Relaxed structures: MnPt4Ni5

Films of MnPt4Ni5 were cut with (110) or (101) faces. Each has the bulk's composition, and bare surfaces. Indices refer to the conventional cell of the ordered crystal (P4/m). On the tetragonal axes of the simpler crystal in which Mn and Pt aren't told apart, (110) is of the type {310} and (101) is of the type {215}. The in-plane lattice was held at the bulk's, and all atoms relaxed.

The (110) surface of MnPt4Ni5 (P4/m), 8.4 Å film, spin-polarized, relaxed in r2SCAN:
20
Lattice="3.6257 0 0 0 8.4476 0 0 0 20.6105" pbc="T T F"
Pt 0 0.849 6.6
Ni 1.813 5.009 6.675
Pt 0 6.662 7.28
Ni 1.813 2.523 7.401
Mn 0 4.192 8.181
Ni 1.813 8.385 8.179
Pt 0 1.749 9.041
Ni 1.813 5.93 9.011
Ni 1.813 3.419 9.885
Pt 0 7.612 9.923
Ni 1.813 0.805 10.726
Pt 0 5.059 10.688
Pt 0 2.475 11.569
Ni 1.813 6.741 11.6
Mn 0 0.032 12.429
Ni 1.813 4.286 12.432
Ni 1.813 1.701 13.209
Pt 0 6.009 13.33
Ni 1.813 7.662 13.935
Pt 0 3.375 14.011

The (110) surface of MnPt4Ni5 (P4/m), 8.4 Å film, spin-polarized, relaxed in PBEsol:
20
Lattice="3.6025 0 0 0 8.3549 0 0 0 20.6105" pbc="T T F"
Pt 0 0.843 6.629
Ni 1.801 4.904 6.817
Pt 0 6.608 7.334
Ni 1.801 2.486 7.449
Mn 0 4.148 8.21
Ni 1.801 8.312 8.217
Ni 1.801 5.842 9.031
Pt 0 1.718 9.059
Ni 1.801 3.384 9.853
Pt 0 7.533 9.934
Pt 0 4.999 10.676
Ni 1.801 0.793 10.758
Pt 0 2.46 11.551
Ni 1.801 6.691 11.58
Mn 0 0.029 12.4
Ni 1.801 4.22 12.393
Ni 1.801 1.691 13.161
Pt 0 5.925 13.277
Ni 1.801 7.628 13.793
Pt 0 3.334 13.981

The (101) surface of MnPt4Ni5 (P4/m), 9.2 Å film, spin-polarized, relaxed in r2SCAN:
30
Lattice="5.9733 0 0 0 6.9876 0 0 0 21.6178" pbc="T T F"
Pt 4.772 2.909 6.596
Ni 1.696 6.552 6.642
Pt 2.354 4.091 7.108
Ni 5.44 0.572 7.154
Mn 5.924 5.023 7.58
Ni 2.961 1.63 7.739
Pt 3.649 6.124 8.25
Ni 0.634 2.633 8.327
Ni 4.206 3.627 8.947
Pt 1.179 0.129 8.958
Ni 1.75 4.653 9.518
Pt 4.801 1.181 9.655
Ni 5.372 5.632 10.125
Pt 2.35 2.197 10.226
Mn 0 3.2 10.809
Ni 2.987 6.693 10.809
Pt 3.624 4.202 11.391
Ni 0.602 0.767 11.493
Pt 1.172 5.218 11.962
Ni 4.223 1.746 12.1
Ni 1.767 2.772 12.671
Pt 4.795 6.27 12.66
Ni 5.339 3.767 13.29
Pt 2.324 0.276 13.368
Ni 3.012 4.769 13.878
Mn 0.05 1.376 14.038
Pt 3.62 2.308 14.51
Ni 0.533 5.828 14.464
Pt 1.201 3.49 15.022
Ni 4.277 6.835 14.976

The (101) surface of MnPt4Ni5 (P4/m), 9.2 Å film, spin-polarized, relaxed in PBEsol:
30
Lattice="5.9078 0 0 0 6.9196 0 0 0 21.6178" pbc="T T F"
Pt 4.719 2.987 6.639
Ni 1.688 6.48 6.68
Pt 2.311 4.027 7.141
Ni 5.366 0.654 7.216
Mn 5.89 5.005 7.645
Ni 2.916 1.594 7.742
Pt 3.627 6.049 8.23
Ni 0.615 2.607 8.35
Pt 1.173 0.115 8.978
Ni 4.171 3.622 8.984
Pt 4.736 1.183 9.634
Ni 1.736 4.613 9.555
Ni 5.318 5.586 10.147
Pt 2.314 2.182 10.223
Mn 0 3.168 10.809
Ni 2.954 6.628 10.809
Pt 3.594 4.154 11.394
Ni 0.59 0.75 11.471
Pt 1.172 5.154 11.984
Ni 4.172 1.723 12.063
Ni 1.737 2.715 12.634
Pt 4.734 6.222 12.64
Ni 5.293 3.73 13.268
Pt 2.281 0.288 13.388
Ni 2.992 4.743 13.876
Mn 0.018 1.331 13.973
Ni 0.541 5.682 14.402
Pt 3.597 2.31 14.477
Ni 4.219 6.777 14.938
Pt 1.189 3.35 14.979
